Relaxed structures from a DFT study of Sn on Ga's site in GaAs (F-43m)

They can include metastable forms and reference structures, such as a clean host or a free molecule. Learned potentials proposed many of the starting structures, and made any amorphous part.

A periodic cell (As27Ga26Sn, charge +1), relaxed in r2SCAN:
54
Lattice="-8.502 0 8.502 0 8.502 8.502 -8.502 8.502 0" pbc="T T T"
Ga -5.656 5.634 0.028
Ga -2.844 5.642 2.829
Ga -0.032 2.855 2.858
Ga -8.472 5.633 2.851
Ga -5.643 8.452 2.861
As -4.256 4.231 4.247
As -7.088 7.072 4.263
As -9.922 9.904 4.251
Ga -0.043 5.634 5.638
Ga -2.88 8.456 5.622
Ga -2.847 2.812 5.659
Ga -5.671 5.642 5.661
Ga -8.508 8.492 5.669
Ga -5.688 11.327 5.666
As -7.098 4.248 7.083
As -9.928 7.081 7.079
As -4.271 7.074 7.078
As -12.76 9.904 7.083
As -7.094 9.91 7.079
As -9.929 12.727 7.077
Sn -8.513 0.033 8.493
Ga -5.647 2.856 8.474
Ga -2.863 5.634 8.464
Ga -8.512 5.67 8.493
Ga -11.34 8.493 8.495
Ga -5.683 8.495 8.493
Ga -8.51 11.319 8.495
Ga -2.879 11.366 8.514
As -9.922 4.247 9.907
As -12.747 7.072 9.915
As -7.096 7.082 9.908
As -9.928 9.911 9.909
As -4.263 9.908 9.907
As -7.089 12.726 9.916
As -12.758 12.756 9.919
As -15.501 9.988 10.009
As -9.985 15.503 9.98
Ga -5.684 5.672 11.321
Ga -8.512 8.495 11.318
Ga -2.864 8.514 11.35
Ga -11.339 11.327 11.317
Ga -5.669 11.318 11.334
As -9.928 7.074 12.729
As -12.764 9.931 12.743
As -7.098 9.908 12.738
As -15.588 12.756 12.749
As -9.943 12.758 12.737
As -12.765 15.579 12.742
Ga -5.658 8.514 14.138
Ga -8.489 11.366 14.124
Ga -11.344 14.177 14.164
As -10.03 10.003 15.474
As -15.532 15.504 15.518
As -12.771 12.758 15.565

A periodic cell (As27Ga26Sn, charge -1), relaxed in r2SCAN:
54
Lattice="-8.502 0 8.502 0 8.502 8.502 -8.502 8.502 0" pbc="T T T"
Ga -5.644 2.87 2.86
Ga -8.49 5.654 2.894
Ga -11.356 8.541 2.945
As -7.064 7.111 4.25
As -4.22 4.29 4.282
As -9.889 9.965 4.274
Ga -8.458 2.891 5.665
Ga -11.317 5.656 5.685
Ga -5.653 5.711 5.693
Ga -14.061 8.538 5.653
Ga -8.494 8.51 5.672
Ga -11.294 11.377 5.71
As -7.048 4.265 7.11
As -9.905 7.089 7.098
As -4.228 7.119 7.109
As -7.073 9.933 7.096
As -12.729 9.965 7.115
As -9.89 12.806 7.115
Sn -0.698 7.765 7.816
Ga -11.343 2.896 8.546
Ga -14.109 5.656 8.515
Ga -8.488 5.67 8.516
Ga -11.331 8.51 8.511
Ga -5.655 8.523 8.522
Ga -8.492 11.355 8.51
Ga -14.278 11.226 8.565
Ga -11.389 14.138 8.572
As -15.818 9.717 9.692
As -12.753 7.114 9.941
As -7.065 7.094 9.937
As -9.906 9.933 9.93
As -12.827 12.685 9.908
As -7.069 12.777 9.934
As -9.895 4.266 9.957
As -4.232 9.936 9.956
As -10.063 15.495 10.155
Ga -14.29 8.584 11.217
Ga -16.94 11.233 11.233
Ga -8.478 8.523 11.348
Ga -11.362 11.335 11.334
Ga -14.163 14.142 11.343
Ga -11.311 5.713 11.352
As -12.821 9.91 12.687
As -15.599 12.692 12.685
As -9.894 7.122 12.773
As -7.047 9.933 12.775
As -9.917 12.727 12.757
As -12.738 15.575 12.771
Ga -11.375 8.584 14.13
Ga -14.172 11.339 14.144
Ga -16.935 14.148 14.124
As -10 10.11 15.51
As -15.358 15.504 15.456
As -12.748 12.732 15.589

A periodic cell (As27Ga26Sn, atomic moments summing to 0.6 μB), relaxed in r2SCAN:
54
Lattice="-8.502 0 8.502 0 8.502 8.502 -8.502 8.502 0" pbc="T T T"
Ga -2.844 5.663 2.822
Ga -5.655 8.486 2.84
Ga -0.025 2.851 2.853
As -4.257 4.244 4.239
As -7.094 7.079 4.236
As -9.933 9.91 4.244
Ga -0.009 5.634 5.632
Ga -2.852 8.477 5.645
Ga -2.838 2.83 5.659
Ga -5.674 5.664 5.653
Ga -8.511 8.494 5.657
Ga -5.677 11.322 5.66
As -7.089 4.25 7.071
As -9.928 7.073 7.069
As -4.259 7.073 7.077
As -12.755 9.91 7.065
As -7.094 9.908 7.076
As -9.924 12.749 7.076
Ga -5.641 2.856 8.47
Ga -2.866 5.635 8.489
Ga -8.509 5.663 8.489
Ga -11.341 8.493 8.486
Ga -5.675 8.493 8.494
Ga -8.507 11.33 8.491
Ga -2.859 11.339 8.515
Ga -5.649 14.138 8.488
Sn -8.484 16.954 8.513
As -9.927 4.25 9.91
As -12.762 7.077 9.901
As -7.092 7.073 9.908
As -9.924 9.908 9.904
As -4.262 9.907 9.917
As -12.759 12.741 9.912
As -7.091 12.753 9.904
As -15.503 10.026 9.992
As -10.056 15.498 10.026
Ga -5.68 5.653 11.321
Ga -8.506 8.493 11.323
Ga -11.339 11.323 11.322
Ga -5.676 11.33 11.322
Ga -8.504 14.141 11.346
Ga -2.884 8.493 11.373
As -9.922 7.073 12.74
As -12.755 9.911 12.746
As -7.082 9.907 12.736
As -15.591 12.738 12.741
As -9.922 12.735 12.742
As -12.76 15.554 12.739
Ga -5.624 8.494 14.11
Ga -8.483 11.341 14.137
Ga -11.338 14.15 14.158
As -15.473 15.499 15.442
As -9.994 9.994 15.503
As -12.753 12.733 15.575

A periodic cell (As64Ga63Sn, charge +1), relaxed in r2SCAN:
128
Lattice="-11.336 0 11.336 0 11.336 11.336 -11.336 11.336 0" pbc="T T T"
Ga -2.872 2.873 0.022
Ga -5.669 5.669 0.006
Ga -8.467 8.466 0.027
Ga -5.672 2.837 2.838
Ga -8.494 5.658 2.841
Ga -2.839 5.671 2.839
Ga -5.661 8.492 2.841
Ga -2.866 0.023 2.867
Ga -0.023 2.871 2.872
Ga -11.307 8.466 2.869
Ga -8.462 11.306 2.873
As -4.249 4.248 4.252
As -7.082 7.08 4.253
As -9.916 9.917 4.265
As -12.75 12.751 4.262
Ga -5.668 0.007 5.667
Ga -8.496 2.838 5.662
Ga -2.837 2.836 5.674
Ga -11.328 5.669 5.666
Ga -5.666 5.662 5.668
Ga -0.007 5.668 5.668
Ga -14.168 8.505 5.672
Ga -8.493 8.492 5.675
Ga -2.841 8.492 5.661
Ga -11.335 11.335 5.682
Ga -5.668 11.328 5.667
Ga -8.502 14.17 5.675
As -7.083 4.248 7.085
As -9.917 7.085 7.086
As -4.251 7.08 7.084
As -12.753 9.917 7.089
As -7.084 9.918 7.085
As -15.585 12.752 7.087
As -9.916 12.754 7.088
As -12.751 15.584 7.086
Ga -8.469 0.023 8.467
Ga -5.662 2.836 8.498
Ga -11.313 2.873 8.461
Ga -14.171 5.678 8.5
Ga -8.495 5.671 8.496
Ga -2.839 5.658 8.496
Ga -17 8.505 8.502
Ga -11.332 8.502 8.503
Ga -5.673 8.493 8.494
Ga -0.027 8.466 8.466
Ga -14.168 11.336 8.504
Ga -8.502 11.332 8.503
Ga -2.873 11.308 8.46
Ga -11.337 14.167 8.504
Ga -5.676 14.171 8.501
Ga -8.504 16.999 8.503
As -9.919 4.261 9.919
As -12.754 7.088 9.917
As -7.085 7.085 9.918
As -15.583 9.917 9.918
As -9.918 9.919 9.919
As -4.263 9.918 9.917
As -18.411 12.752 9.92
As -12.752 12.752 9.92
As -7.087 12.754 9.917
As -15.585 15.585 9.92
As -9.917 15.583 9.918
As -12.753 18.408 9.918
Sn -11.338 0.013 11.333
Ga -8.464 2.871 11.313
Ga -11.335 5.681 11.335
Ga -5.666 5.668 11.329
Ga -14.169 8.502 11.338
Ga -8.502 8.502 11.333
Ga -2.868 8.466 11.309
Ga -16.99 11.335 11.336
Ga -11.335 11.334 11.336
Ga -5.68 11.335 11.335
Ga -14.168 14.167 11.334
Ga -8.502 14.167 11.337
Ga -11.335 16.99 11.336
As -12.752 4.262 12.752
As -15.585 7.085 12.753
As -9.917 7.088 12.753
As -18.407 9.917 12.754
As -12.753 9.919 12.752
As -7.087 9.918 12.753
As -21.167 12.834 12.841
As -15.584 12.754 12.755
As -9.919 12.752 12.752
As -4.26 12.753 12.751
As -18.409 15.599 12.76
As -12.753 15.583 12.754
As -7.085 15.585 12.752
As -15.595 18.412 12.757
As -9.916 18.407 12.754
As -12.827 21.174 12.829
Ga -8.502 5.676 14.17
Ga -11.338 8.502 14.168
Ga -5.672 8.504 14.168
Ga -14.169 11.332 14.168
Ga -8.503 11.337 14.167
Ga -16.997 14.17 14.169
Ga -11.333 14.167 14.168
Ga -14.167 16.999 14.167
As -12.753 7.085 15.585
As -15.586 9.918 15.586
As -9.918 9.918 15.582
As -18.41 12.761 15.598
As -12.755 12.754 15.583
As -7.086 12.753 15.585
As -21.247 15.599 15.598
As -15.587 15.591 15.586
As -9.919 15.585 15.586
As -18.42 18.425 15.587
As -12.757 18.413 15.595
As -15.595 21.253 15.595
Ga -8.503 8.504 16.999
Ga -11.336 11.335 16.989
Ga -14.17 14.171 16.994
Ga -17.004 17.007 17.002
As -12.754 9.917 18.406
As -15.598 12.762 18.408
As -9.92 12.753 18.409
As -18.421 15.591 18.42
As -12.761 15.6 18.408
As -21.25 18.412 18.411
As -15.588 18.425 18.419
As -18.412 21.253 18.411
As -12.841 12.838 21.164
As -15.599 15.6 21.246
As -18.412 18.413 21.249
As -21.179 21.174 21.179

A periodic cell (As27Ga26Sn, charge +1), relaxed in HSE06:
54
Lattice="-8.502 0 8.502 0 8.502 8.502 -8.502 8.502 0" pbc="T T T"
Ga -5.658 5.638 0.023
Ga -8.478 5.638 2.847
Ga -2.843 5.646 2.829
Ga -0.032 2.856 2.859
Ga -5.646 8.457 2.858
As -4.258 4.234 4.245
As -7.089 7.072 4.257
As -9.924 9.906 4.251
Ga -0.041 5.636 5.638
Ga -2.875 8.461 5.626
Ga -2.845 2.819 5.66
Ga -5.671 5.646 5.662
Ga -8.509 8.492 5.668
Ga -5.685 11.327 5.666
As -7.098 4.245 7.081
As -9.928 7.079 7.078
As -4.267 7.075 7.077
As -12.757 9.906 7.081
As -7.093 9.911 7.078
As -9.928 12.733 7.078
Ga -5.646 2.855 8.473
Ga -2.863 5.636 8.465
Ga -8.512 5.668 8.493
Ga -11.339 8.492 8.496
Ga -5.683 8.494 8.492
Ga -8.51 11.321 8.495
Ga -2.876 11.36 8.512
As -9.924 4.245 9.906
As -12.751 7.072 9.915
As -7.095 7.081 9.909
As -9.928 9.912 9.91
As -4.262 9.907 9.907
As -7.09 12.732 9.914
As -12.758 12.754 9.919
As -15.512 9.984 9.997
As -9.985 15.512 9.972
Ga -5.682 5.671 11.323
Ga -8.514 8.494 11.32
Ga -11.34 11.327 11.32
Ga -5.671 11.319 11.332
Ga -2.864 8.514 11.35
As -9.929 7.075 12.735
As -12.763 9.925 12.744
As -7.098 9.907 12.739
As -15.589 12.754 12.75
As -9.936 12.756 12.738
As -12.764 15.58 12.744
Ga -5.657 8.515 14.14
Ga -8.491 11.359 14.128
Ga -11.344 14.174 14.163
As -10.014 9.988 15.491
As -15.539 15.512 15.52
As -12.769 12.756 15.571
Sn -8.517 8.521 16.989

A periodic cell (As27Ga26Sn, net moment 1 μB), relaxed in HSE06:
54
Lattice="-8.502 0 8.502 0 8.502 8.502 -8.502 8.502 0" pbc="T T T"
Ga -0.027 2.85 2.848
Ga -2.847 5.665 2.822
Ga -5.662 8.488 2.833
As -4.258 4.243 4.238
As -7.098 7.08 4.234
As -9.933 9.91 4.245
Ga -5.673 5.667 5.65
Ga -2.834 2.835 5.66
Ga -8.512 8.495 5.658
Ga -2.845 8.48 5.651
Ga -5.674 11.321 5.66
As -7.089 4.255 7.07
As -9.928 7.073 7.069
As -4.259 7.076 7.079
As -12.751 9.912 7.063
As -7.093 9.909 7.075
As -9.92 12.756 7.08
Ga -5.647 2.851 8.468
Ga -2.867 5.638 8.494
Ga -8.509 5.665 8.489
Ga -11.34 8.495 8.484
Ga -5.676 8.495 8.495
Ga -8.508 11.329 8.491
Ga -2.852 11.335 8.511
Sn -8.469 16.909 8.526
As -9.928 4.254 9.908
As -12.762 7.08 9.899
As -7.089 7.073 9.909
As -9.924 9.909 9.906
As -4.263 9.911 9.915
As -12.761 12.735 9.91
As -7.096 12.761 9.899
As -15.514 10.023 9.984
As -10.078 15.506 10.04
Ga -5.679 5.651 11.322
Ga -8.505 8.495 11.322
Ga -11.337 11.323 11.324
Ga -5.682 11.337 11.315
Ga -8.515 14.147 11.34
Ga -2.895 8.497 11.378
As -9.921 7.076 12.738
As -12.753 9.906 12.745
As -7.082 9.912 12.733
As -15.592 12.734 12.741
As -9.917 12.731 12.748
As -12.76 15.553 12.741
Ga -8.507 5.639 14.132
Ga -5.62 8.498 14.102
Ga -8.486 11.333 14.146
Ga -11.339 14.148 14.158
As -15.458 15.505 15.422
As -9.97 9.969 15.53
As -12.751 12.731 15.579
Ga -14.157 14.146 16.983

A periodic cell (As27Ga26Sn, charge -1), relaxed in HSE06:
54
Lattice="-8.502 0 8.502 0 8.502 8.502 -8.502 8.502 0" pbc="T T T"
Ga -5.649 2.866 2.853
Ga -8.487 5.655 2.892
Ga -11.356 8.546 2.946
As -4.226 4.282 4.277
As -7.063 7.109 4.256
As -9.892 9.969 4.281
Ga -8.455 2.89 5.663
Ga -11.316 5.657 5.686
Ga -5.641 5.712 5.696
Ga -14.06 8.544 5.652
Ga -8.496 8.509 5.673
Ga -11.292 11.387 5.712
As -7.045 4.27 7.106
As -9.906 7.089 7.098
As -4.219 7.123 7.116
As -7.075 9.932 7.095
As -12.722 9.968 7.112
As -9.885 12.814 7.12
Sn -0.703 7.759 7.808
Ga -14.11 5.657 8.518
Ga -8.491 5.669 8.513
Ga -11.33 8.508 8.508
Ga -5.658 8.52 8.521
Ga -8.495 11.351 8.508
Ga -11.344 2.895 8.551
Ga -14.28 11.223 8.564
Ga -11.389 14.135 8.575
As -15.83 9.703 9.678
As -12.747 7.111 9.943
As -7.07 7.093 9.933
As -9.908 9.931 9.929
As -12.833 12.682 9.914
As -7.074 12.776 9.928
As -9.897 4.271 9.961
As -4.236 9.933 9.953
As -10.062 15.5 10.15
Ga -14.29 8.581 11.216
Ga -16.941 11.227 11.229
Ga -8.48 8.521 11.345
Ga -11.357 11.337 11.335
Ga -14.163 14.149 11.344
Ga -11.309 5.713 11.365
As -12.823 9.915 12.685
As -15.594 12.688 12.678
As -9.887 7.126 12.784
As -7.05 9.932 12.77
As -9.915 12.732 12.759
As -12.735 15.575 12.773
Ga -11.376 8.583 14.129
Ga -14.171 11.34 14.149
Ga -16.933 14.143 14.124
As -10 10.108 15.511
As -15.362 15.507 15.455
As -12.746 12.736 15.591

A periodic cell (As27Ga26Sn, charge +1), relaxed in DD-RSH-CAM:
54
Lattice="-8.502 0 8.502 0 8.502 8.502 -8.502 8.502 0" pbc="T T T"
Ga -5.659 5.639 0.024
Ga -8.477 5.638 2.847
Ga -2.842 5.645 2.829
Ga -0.032 2.855 2.858
Ga -5.646 8.455 2.858
As -4.258 4.233 4.245
As -7.09 7.072 4.259
As -9.923 9.905 4.251
Ga -0.042 5.637 5.639
Ga -2.876 8.459 5.626
Ga -2.845 2.817 5.66
Ga -5.672 5.645 5.663
Ga -8.509 8.492 5.669
Ga -5.685 11.327 5.666
As -7.099 4.245 7.082
As -9.928 7.079 7.078
As -4.267 7.076 7.078
As -12.758 9.905 7.081
As -7.093 9.912 7.078
As -9.928 12.732 7.078
Ga -5.646 2.855 8.473
Ga -2.862 5.637 8.464
Ga -8.512 5.669 8.493
Ga -11.339 8.492 8.495
Ga -5.683 8.494 8.492
Ga -8.51 11.32 8.495
Ga -2.876 11.36 8.512
As -9.923 4.245 9.906
As -12.749 7.072 9.914
As -7.095 7.081 9.909
As -9.928 9.912 9.91
As -4.262 9.906 9.906
As -7.091 12.731 9.914
As -12.757 12.755 9.919
As -15.513 9.982 9.997
As -9.98 15.515 9.968
Ga -5.682 5.671 11.323
Ga -8.514 8.494 11.319
Ga -2.862 8.513 11.349
Ga -11.339 11.327 11.319
Ga -5.671 11.318 11.332
As -9.929 7.076 12.734
As -12.764 9.926 12.744
As -7.099 9.907 12.74
As -15.588 12.755 12.75
As -9.937 12.757 12.737
As -12.764 15.581 12.744
Ga -5.659 8.514 14.141
Ga -8.491 11.359 14.128
Ga -11.344 14.174 14.163
As -10.015 9.987 15.49
As -15.543 15.514 15.524
As -12.77 12.757 15.57
Sn -8.518 8.525 16.989

A periodic cell (As27Ga26Sn, net moment 1 μB), relaxed in DD-RSH-CAM:
54
Lattice="-8.502 0 8.502 0 8.502 8.502 -8.502 8.502 0" pbc="T T T"
Ga -0.03 2.849 2.845
Ga -2.847 5.665 2.822
Ga -5.662 8.485 2.833
As -4.259 4.242 4.237
As -7.099 7.081 4.235
As -9.933 9.91 4.245
Ga -5.673 5.667 5.649
Ga -2.834 2.835 5.66
Ga -8.512 8.494 5.658
Ga -2.845 8.478 5.652
Ga -5.674 11.32 5.661
As -7.09 4.257 7.069
As -9.929 7.073 7.068
As -4.26 7.077 7.078
As -12.751 9.912 7.063
As -7.093 9.909 7.075
As -9.919 12.757 7.081
Ga -5.649 2.85 8.465
Ga -2.867 5.64 8.492
Ga -8.509 5.667 8.489
Ga -11.339 8.495 8.484
Ga -5.677 8.495 8.495
Ga -8.507 11.328 8.492
Ga -2.85 11.332 8.513
Sn -8.468 16.908 8.527
As -9.929 4.256 9.908
As -12.761 7.08 9.898
As -7.089 7.074 9.91
As -9.924 9.908 9.906
As -4.264 9.912 9.915
As -12.76 12.734 9.909
As -7.097 12.762 9.898
As -15.516 10.019 9.982
As -10.072 15.511 10.037
Ga -5.679 5.649 11.322
Ga -8.504 8.495 11.322
Ga -11.336 11.322 11.324
Ga -5.683 11.337 11.314
Ga -8.512 14.147 11.339
Ga -2.895 8.499 11.376
As -9.922 7.077 12.738
As -12.753 9.907 12.745
As -7.083 9.913 12.732
As -15.593 12.733 12.743
As -9.916 12.73 12.748
As -12.759 15.552 12.742
Ga -8.509 5.641 14.133
Ga -5.622 8.501 14.102
Ga -8.484 11.331 14.148
Ga -11.339 14.145 14.159
As -15.462 15.511 15.427
As -9.967 9.964 15.534
As -12.751 12.731 15.58
Ga -14.157 14.147 16.985

A periodic cell (As27Ga26Sn, charge -1), relaxed in DD-RSH-CAM:
54
Lattice="-8.502 0 8.502 0 8.502 8.502 -8.502 8.502 0" pbc="T T T"
Ga -2.839 2.895 0.056
Ga -5.649 2.866 2.854
Ga -8.481 5.657 2.893
Ga -11.354 8.553 2.948
As -4.225 4.283 4.278
As -7.057 7.114 4.254
As -9.886 9.977 4.282
Ga -8.448 2.89 5.666
Ga -11.315 5.655 5.686
Ga -5.638 5.714 5.697
Ga -8.495 8.508 5.672
Ga -14.058 8.551 5.654
Ga -11.289 11.39 5.715
As -7.038 4.27 7.11
As -9.906 7.089 7.098
As -4.214 7.125 7.118
As -7.075 9.933 7.093
As -12.722 9.976 7.118
As -9.883 12.821 7.123
Sn -0.704 7.758 7.807
Ga -14.109 5.659 8.523
Ga -8.49 5.667 8.514
Ga -11.331 8.508 8.509
Ga -5.66 8.519 8.52
Ga -8.497 11.35 8.507
Ga -14.294 11.209 8.571
Ga -11.388 14.135 8.579
As -15.861 9.672 9.647
As -12.749 7.116 9.949
As -7.069 7.092 9.933
As -9.91 9.932 9.929
As -12.839 12.676 9.909
As -7.075 12.774 9.927
As -9.893 4.271 9.968
As -4.238 9.932 9.952
As -10.058 15.506 10.15
Ga -14.304 8.589 11.203
Ga -16.933 11.214 11.216
Ga -8.482 8.52 11.344
Ga -11.36 11.337 11.335
Ga -14.162 14.148 11.344
Ga -11.307 5.715 11.368
As -12.827 9.91 12.68
As -15.598 12.683 12.673
As -9.885 7.128 12.788
As -7.05 9.931 12.769
As -9.913 12.73 12.758
As -12.734 15.576 12.774
Ga -11.373 8.586 14.131
Ga -14.171 11.34 14.146
Ga -16.929 14.144 14.124
As -9.994 10.109 15.517
As -15.363 15.513 15.46
As -12.747 12.734 15.593
